Crystal record: HfTeH2 (I4mm)

This crystal was modelled from HfSeH2 (I4mm) by replacing Se by Te.

How was it computed?
We optimised the atoms and lattice with plane-wave r2SCAN in VASP, keeping the symmetry. We then ran the hybrid HSE06 (VASP) on the result.

Computing times, on virtual CPUs of a shared Intel Xeon server
Method | k-points | One run
r2SCAN (VASP) | 9×9×9 | not given
GLLB-SC (GPAW) | 9×9×9 | 39 s on 2 CPUs
TASK (GPAW) | 9×9×9 | 56 s on 2 CPUs
r2SCANh (VASP) | 5×5×5 | not given
HSE06 (VASP) | 5×5×5 | not given
RPA@r2SCAN (VASP) | n/a | not given
One run is the wall time to compute the 4-atom cell from scratch, at fixed geometry with those k-points, plus any analysis of its bands, orbitals and charges, which differs between methods. The RPA's time for a cell covers about twenty starts of its program, on the primitive cell and several k-meshes, which count as one run.

Spin-orbit coupling is left out of the gap, though the crystal holds Te. A mobility here is the drift mobility that phonons alone allow, with no impurities, defects or alloy disorder; a Hall mobility can be 0.6 to 2 times that. It is from the Boltzmann equation at the r2SCAN geometry, with bands fitted to a separate HSE06 run and spin–orbit coupling added. The phonons and couplings are PBEsol's, as the program for them takes no meta-GGA. The phonons are adjusted to match the speeds of sound and zone-centre vibrations of r2SCAN (VASP), and PBEsol's permittivity is lowered by a rule tuned to measured ones. In tests with r2SCAN the mobility was 0.7 to 1.2 times the highest measured one for the purest crystals (Si, Ge, GaAs and InP). Across 33 crystals this ratio was typically 1.3, as it was with PBEsol, and between 0.8 and 5 in four cases out of five. A change of under about 10% can be numerical.

Where are the atoms?
The crystal is tetragonal (I4mm). Its primitive cell in POSCAR format:
HfTeH2
1.0
0 -3.5882 0
-3.5882 0 0
1.7941 -1.7941 -4.6091
H Te Hf
2 1 1
Direct
0.5935 0.9065 0.813
0.0935 0.4065 0.813
0.3363 0.6637 0.3275
0.0104 0.9896 0.9792

What does the calculation predict?
Band gap (eV): r2SCAN gives 0.76, HSE06 gives 1.03
Formation energy (eV/atom): r2SCAN gives −0.608
Volume per atom (Å³): r2SCAN gives 14.84
Electron mobility at 300 K (mean over directions), in cm²/(V s): r2SCAN gives 384

In r2SCAN the gap is indirect; the valence edge is mainly Hf d and Te p; the conduction edge is mainly Hf d and Hf s. With a denser mesh of phonons and another sample of states, r2SCAN gives an electron mobility at 300 K (mean over directions) of 324 cm²/(V s). LDA+SOC in the program GPAW disagrees on the band gap, giving 0.27 eV. PBEsol in the program Quantum ESPRESSO disagrees on the band gap, giving 0.31 eV.

What is known of its stability?
At 0 K, r2SCAN finds no imaginary vibration at the zone centre. The RPA's numerical error is about 5 meV per atom in a crystal with a clear gap and 15 in one without, or at times three times that, so it doesn't resolve smaller differences. In RPA@r2SCAN (VASP), at the r2SCAN geometry, this crystal's formation energy from the elements is −0.547 eV/atom.